Relaxed structures: ZrW2TiSi4

Hydrostatic pressure was applied to ZrW2TiSi4. The atoms and the lattice relaxed at each pressure.

ZrW2TiSi4 (Pmm2), unstable to distortion according to a learned potential, relaxed in r2SCAN (VASP):
{"group": "Pmm2", "cell": {"a": 3.216, "b": 7.789, "c": 4.982}, "sites": [["Si", "2g", 0, 0.2674, 0.6344], ["Si", "2h", 0.5, 0.2462, 0.105], ["Ti", "1b", 0, 0.5, 0.9932], ["W", "1a", 0, 0, 0.9775], ["W", "1d", 0.5, 0.5, 0.4741], ["Zr", "1c", 0.5, 0, 0.4824]]}

ZrW2TiSi4 (Pmm2), unstable to distortion according to a learned potential, relaxed in PBE (VASP):
{"group": "Pmm2", "cell": {"a": 3.2, "b": 7.88, "c": 4.993}, "sites": [["Si", "2g", 0, 0.2663, 0.6337], ["Si", "2h", 0.5, 0.2468, 0.1085], ["Ti", "1b", 0, 0.5, 0.9897], ["W", "1a", 0, 0, 0.9771], ["W", "1d", 0.5, 0.5, 0.4729], ["Zr", "1c", 0.5, 0, 0.4818]]}

ZrW2TiSi4 (Pmm2), at 4 GPa, relaxed in r2SCAN (VASP):
{"group": "Pmm2", "cell": {"a": 3.178, "b": 7.81, "c": 4.907}, "sites": [["Si", "2g", 0, 0.2663, 0.6335], ["Si", "2h", 0.5, 0.247, 0.1051], ["Ti", "1b", 0, 0.5, 0.9924], ["W", "1a", 0, 0, 0.9786], ["W", "1d", 0.5, 0.5, 0.4751], ["Zr", "1c", 0.5, 0, 0.4828]]}

ZrW2TiSi4 (Pmm2), at 4 GPa, relaxed in PBE (VASP):
{"group": "Pmm2", "cell": {"a": 3.167, "b": 7.877, "c": 4.925}, "sites": [["Si", "2g", 0, 0.2655, 0.6331], ["Si", "2h", 0.5, 0.2477, 0.1083], ["Ti", "1b", 0, 0.5, 0.9893], ["W", "1a", 0, 0, 0.978], ["W", "1d", 0.5, 0.5, 0.4738], ["Zr", "1c", 0.5, 0, 0.482]]}

ZrW2TiSi4 (Pmm2), at 8 GPa, relaxed in r2SCAN (VASP):
{"group": "Pmm2", "cell": {"a": 3.147, "b": 7.809, "c": 4.851}, "sites": [["Si", "2g", 0, 0.2656, 0.6327], ["Si", "2h", 0.5, 0.2477, 0.1053], ["Ti", "1b", 0, 0.5, 0.9917], ["W", "1a", 0, 0, 0.9794], ["W", "1d", 0.5, 0.5, 0.4758], ["Zr", "1c", 0.5, 0, 0.4832]]}

ZrW2TiSi4 (Pmm2), at 8 GPa, relaxed in PBE (VASP):
{"group": "Pmm2", "cell": {"a": 3.139, "b": 7.866, "c": 4.868}, "sites": [["Si", "2g", 0, 0.2648, 0.6325], ["Si", "2h", 0.5, 0.2483, 0.1083], ["Ti", "1b", 0, 0.5, 0.9888], ["W", "1a", 0, 0, 0.9787], ["W", "1d", 0.5, 0.5, 0.4745], ["Zr", "1c", 0.5, 0, 0.4823]]}

ZrW2TiSi4 (Pmm2), at 16 GPa, relaxed in r2SCAN (VASP):
{"group": "Pmm2", "cell": {"a": 3.1, "b": 7.789, "c": 4.751}, "sites": [["Si", "2g", 0, 0.2644, 0.631], ["Si", "2h", 0.5, 0.2488, 0.1048], ["Ti", "1b", 0, 0.5, 0.9914], ["W", "1a", 0, 0, 0.9811], ["W", "1d", 0.5, 0.5, 0.4777], ["Zr", "1c", 0.5, 0, 0.4844]]}

ZrW2TiSi4 (Pmm2), at 16 GPa, relaxed in PBE (VASP):
{"group": "Pmm2", "cell": {"a": 3.094, "b": 7.831, "c": 4.773}, "sites": [["Si", "2g", 0, 0.2637, 0.6312], ["Si", "2h", 0.5, 0.2494, 0.1076], ["Ti", "1b", 0, 0.5, 0.9888], ["W", "1a", 0, 0, 0.9802], ["W", "1d", 0.5, 0.5, 0.4762], ["Zr", "1c", 0.5, 0, 0.4833]]}
